Relaxed structures: Ni5Zn2Al3

The amount of Fe in Ni5Zn2Al3 was varied, by putting it in place of one Ni atom (next to 8 Zn) in cells of 20 and 10 atoms. In each cell the atoms and the lattice relaxed.

Fe substituting for Ni (next to 8 Zn) in Ni5Zn2Al3 (P4/mmm), 10% Fe, spin-polarized, relaxed in PBE (VASP):
{"group": "I4/mmm", "cell": {"a": 4.041, "c": 29.807}, "sites": [["Al", "4d", 0, 0.5, 0.25], ["Al", "8g", 0, 0.5, 0.1509], ["Fe", "2a", 0, 0, 0], ["Ni", "2b", 0, 0, 0.5], ["Ni", "4e", 0, 0, 0.103], ["Ni", "4e", 0, 0, 0.2], ["Ni", "4e", 0, 0, 0.2992], ["Ni", "4e", 0, 0, 0.3967], ["Zn", "8g", 0, 0.5, 0.0515]]}

Fe substituting for Ni (next to 8 Zn) in Ni5Zn2Al3 (P4/mmm), 20% Fe, spin-polarized, relaxed in PBE (VASP):
10
Lattice="0 0 2.8439 -2.8439 0 0 0 -15.1536 0" pbc="T T T"
Ni 0 -11.973 0
Ni 0 -9.061 0
Ni 0 -6.093 0
Ni 0 -3.181 0
Fe 0 0 0
Zn -1.422 -13.523 1.422
Al -1.422 -10.547 1.422
Al -1.422 -7.577 1.422
Al -1.422 -4.607 1.422
Zn -1.422 -1.631 1.422
